Relaxed structures: LaLuO3

A uniaxial stress strained LaLuO3 along [010]. Positive strain is tensile. Indices refer to the conventional cell of the ordered crystal (Pnma). The atoms and the rest of the lattice relaxed, so that the only stress is the imposed one.

LaLuO3 (Pnma), -3% uniaxial strain along [010], relaxed in PBE (VASP):
{"group": "Pnma", "cell": {"a": 6.058, "b": 8.147, "c": 5.872}, "sites": [["La", "4c", 0.0493, 0.25, 0.9892], ["Lu", "4b", 0, 0, 0.5], ["O", "4c", 0.0525, 0.75, 0.6225], ["O", "8d", 0.1948, 0.5612, 0.194]]}

LaLuO3 (Pnma), -1.5% uniaxial strain along [010], relaxed in PBE (VASP):
{"group": "Pnma", "cell": {"a": 6.032, "b": 8.273, "c": 5.848}, "sites": [["La", "4c", 0.0484, 0.25, 0.9873], ["Lu", "4b", 0, 0, 0.5], ["O", "4c", 0.0513, 0.75, 0.621], ["O", "8d", 0.1959, 0.5625, 0.1948]]}

LaLuO3 (Pnma), +1.5% uniaxial strain along [010], relaxed in PBE (VASP):
{"group": "Pnma", "cell": {"a": 5.986, "b": 8.525, "c": 5.799}, "sites": [["La", "4c", 0.0471, 0.25, 0.9832], ["Lu", "4b", 0, 0, 0.5], ["O", "4c", 0.0498, 0.75, 0.6195], ["O", "8d", 0.1988, 0.5657, 0.1972]]}

LaLuO3 (Pnma), +3% uniaxial strain along [010], relaxed in PBE (VASP):
{"group": "Pnma", "cell": {"a": 5.966, "b": 8.651, "c": 5.774}, "sites": [["La", "4c", 0.0466, 0.25, 0.9809], ["Lu", "4b", 0, 0, 0.5], ["O", "4c", 0.0495, 0.75, 0.6194], ["O", "8d", 0.2006, 0.5674, 0.1988]]}

LaLuO3 (Pnma), +3% uniaxial strain along [010], other dimensions held, relaxed in PBE (VASP):
{"group": "Pnma", "cell": {"a": 6.008, "b": 8.651, "c": 5.824}, "sites": [["La", "4c", 0.046, 0.25, 0.9814], ["Lu", "4b", 0, 0, 0.5], ["O", "4c", 0.0507, 0.75, 0.6206], ["O", "8d", 0.2008, 0.5673, 0.1994]]}
